Zn3Al (Cmmm)

The starting structure is a calculated one from the Alexandria database (agm003190357).

Our DFT code relaxed the cell in r2SCAN, with our DFT code's soft PAW datasets, plane waves to 500 eV, Gaussian smearing of 0.1 eV. A copy was also relaxed with the hybrid HSE06 (our DFT code).

Computing times, on virtual CPUs of a shared AMD EPYC server
Method | k-points | One run
r2SCAN (our DFT code) | 8×8×13 | 33 s on 1 CPU
r2SCAN+SOC (our DFT code) | 8×8×13 | 59 s on 1 CPU
HSE06 (our DFT code) | 7×7×11 | 41 s on 2 CPUs
One run is the wall time to compute the 4-atom cell from scratch, at fixed geometry with those k-points, plus any analysis of its bands, orbitals and charges, which differs between methods.

The plasma energy is the unscreened one, from the bands' slopes on the Fermi surface, which was sampled on a fine grid of its own, and not on the k-mesh. It is not the plasmon's energy, which is shifted by transitions between bands. Among metals that have been measured, Drude fits to optical data mostly come within 10% of such values for simple and noble metals. They are up to about 40% lower for transition metals and their compounds, and lower still for strongly correlated ones. The mean over directions is a root mean square. The resistivity is only the part that phonons cause in a perfect, ordered crystal, by the Boltzmann equation with harmonic phonons and no thermal expansion. In tests, half of 74 compounds measured 1.1 to 2 times r2SCAN's value, or 1.2 to 2.1 times PBEsol's, in part from their defects. A quarter measured more, carbides often several times as much, and a few about a third less than was computed. The mean over directions is the inverse of the mean conductivity, and is near a polycrystal's value. HSE06 tends to make a metal's bands too wide and its moments too large, so a GGA is often nearer to measurement.

data_Zn3Al
_symmetry_space_group_name_H-M 'Cmmm'
_symmetry_Int_Tables_number 65
_cell_length_a 5.417
_cell_length_b 7.704
_cell_length_c 2.848
_cell_angle_alpha 90
_cell_angle_beta 90
_cell_angle_gamma 90
loop_
_atom_site_label
_atom_site_fract_x
_atom_site_fract_y
_atom_site_fract_z
Al1 0 0.5 0
Zn1 0 0 0
Zn2 0.25 0.25 0.5

Property | r2SCAN | HSE06
Formation energy (eV/atom) | 0.034 | 0.028
Volume per atom (Å³) | 14.85 | 15.66
Resistivity from phonons at 300 K (mean over directions), in μΩ cm | 4.90 | n/a
Drude plasma energy (mean over directions), in eV | 10.89 | n/a

It has no band gap in r2SCAN, and the states at the Fermi level are mainly Zn p and Zn s. It has none in HSE06 either.

At 0 K, r2SCAN finds no imaginary vibration in a supercell of 180 atoms, though optPBE-vdW in the program VASP finds almost no stiffness against one strain. In r2SCAN it is unstable against its elements.